Relaxed structures: TaNbWMo

The outermost plane of Mo on both faces of a (110) film of TaNbWMo was replaced by Co, Cu or Ru. The film has 16 atoms in its cell. They relaxed, at the in-plane lattice that an earlier step gave it.

A (110) film of TaNbWMo, about 9 Å thick, relaxed in PBEsol:
16
Lattice="6.4152 0 0 0 4.5225 0 0 0 19.7843" pbc="T T F"
Nb 3.212 2.261 6.533
W 1.61 0 6.585
Mo 4.82 0 6.554
Ta 0.007 2.261 6.566
Mo 4.814 2.261 8.743
Nb 3.228 0 8.752
Ta 6.412 0 8.76
W 1.618 2.261 8.753
W 1.618 0 11.031
Mo 4.814 0 11.042
Nb 3.228 2.261 11.033
Ta 6.412 2.261 11.024
Ta 0.007 0 13.218
W 1.61 2.261 13.2
Mo 4.82 2.261 13.23
Nb 3.212 0 13.252

A (110) film of TaNbWMo, about 9 Å thick, relaxed in r2SCAN:
16
Lattice="6.4152 0 0 0 4.5225 0 0 0 19.7843" pbc="T T F"
W 1.608 0 6.531
Mo 4.822 0 6.491
Ta 0.007 2.261 6.521
Nb 3.21 2.261 6.475
Nb 3.228 0 8.736
Ta 6.413 0 8.745
W 1.618 2.261 8.738
Mo 4.815 2.261 8.728
W 1.618 0 11.047
Nb 3.228 2.261 11.049
Ta 6.413 2.261 11.039
Mo 4.815 0 11.056
Ta 0.007 0 13.263
Nb 3.21 0 13.309
W 1.608 2.261 13.253
Mo 4.822 2.261 13.293

A (110) film of TaNbWMo, about 9 Å thick, with Co for the outermost Mo, relaxed in PBEsol:
16
Lattice="6.4152 0 0 0 4.5225 0 0 0 19.7195" pbc="T T F"
W 1.6 0 6.56
Nb 3.164 2.261 6.566
Ta 6.404 2.261 6.608
Co 4.88 0 6.764
Ta 0.003 0 8.723
Nb 3.24 0 8.703
W 1.62 2.261 8.725
Mo 4.81 2.261 8.724
W 1.62 0 10.994
Mo 4.81 0 10.996
Ta 0.003 2.261 10.996
Nb 3.24 2.261 11.016
Co 4.88 2.261 12.956
Ta 6.404 0 13.111
Nb 3.164 0 13.154
W 1.6 2.261 13.16

A (110) film of TaNbWMo, about 9 Å thick, with Co for the outermost Mo, relaxed in r2SCAN:
16
Lattice="6.4152 0 0 0 4.5225 0 0 0 19.7195" pbc="T T F"
W 1.595 0 6.52
Nb 3.162 2.261 6.514
Ta 6.395 2.261 6.57
Co 4.881 0 6.725
Ta 0.005 0 8.712
Nb 3.245 0 8.691
W 1.624 2.261 8.707
Mo 4.813 2.261 8.709
W 1.624 0 11.012
Mo 4.813 0 11.011
Ta 0.005 2.261 11.007
Nb 3.245 2.261 11.029
Co 4.881 2.261 12.994
Ta 6.395 0 13.149
Nb 3.162 0 13.206
W 1.595 2.261 13.199

A (110) film of TaNbWMo, about 9 Å thick, with Cu for the outermost Mo, relaxed in PBEsol:
16
Lattice="6.4152 0 0 0 4.5225 0 0 0 19.7195" pbc="T T F"
Nb 3.103 2.261 6.549
W 1.6 0 6.562
Ta 0.08 2.261 6.602
Cu 4.85 0 6.659
Ta 0.014 0 8.744
Nb 3.22 0 8.733
W 1.623 2.261 8.731
Mo 4.816 2.261 8.685
W 1.623 0 10.988
Mo 4.816 0 11.034
Ta 0.014 2.261 10.976
Nb 3.22 2.261 10.986
Ta 0.08 0 13.118
Cu 4.85 2.261 13.061
Nb 3.103 0 13.17
W 1.6 2.261 13.158

A (110) film of TaNbWMo, about 9 Å thick, with Cu for the outermost Mo, relaxed in r2SCAN:
16
Lattice="6.4152 0 0 0 4.5225 0 0 0 19.7195" pbc="T T F"
W 1.592 0 6.516
Nb 3.1 2.261 6.499
Cu 4.857 0 6.624
Ta 0.072 2.261 6.566
Ta 0.016 0 8.733
Nb 3.224 0 8.719
W 1.626 2.261 8.711
Mo 4.819 2.261 8.67
W 1.626 0 11.009
Mo 4.819 0 11.049
Ta 0.016 2.261 10.987
Nb 3.224 2.261 11.001
Cu 4.857 2.261 13.095
Ta 0.072 0 13.153
Nb 3.1 0 13.22
W 1.592 2.261 13.204

A (110) film of TaNbWMo, about 9 Å thick, with Ru for the outermost Mo, relaxed in PBEsol:
16
Lattice="6.4152 0 0 0 4.5225 0 0 0 19.7195" pbc="T T F"
Nb 3.191 2.261 6.53
W 1.615 0 6.553
Ru 4.853 0 6.636
Ta 6.414 2.261 6.566
Nb 3.229 0 8.713
Ta 6.414 0 8.723
W 1.614 2.261 8.724
Mo 4.806 2.261 8.725
W 1.614 0 10.996
Mo 4.806 0 10.995
Nb 3.229 2.261 11.007
Ta 6.414 2.261 10.997
Ru 4.853 2.261 13.083
Nb 3.191 0 13.19
Ta 6.414 0 13.153
W 1.615 2.261 13.166

A (110) film of TaNbWMo, about 9 Å thick, with Ru for the outermost Mo, relaxed in r2SCAN:
16
Lattice="6.4152 0 0 0 4.5225 0 0 0 19.7195" pbc="T T F"
W 1.614 0 6.512
Nb 3.188 2.261 6.479
Ta 6.411 2.261 6.528
Ru 4.855 0 6.589
Nb 3.232 0 8.699
Ta 6.414 0 8.709
W 1.614 2.261 8.708
Mo 4.808 2.261 8.711
W 1.614 0 11.012
Mo 4.808 0 11.009
Nb 3.232 2.261 11.02
Ta 6.414 2.261 11.01
Ru 4.855 2.261 13.13
Nb 3.188 0 13.241
Ta 6.411 0 13.191
W 1.614 2.261 13.207
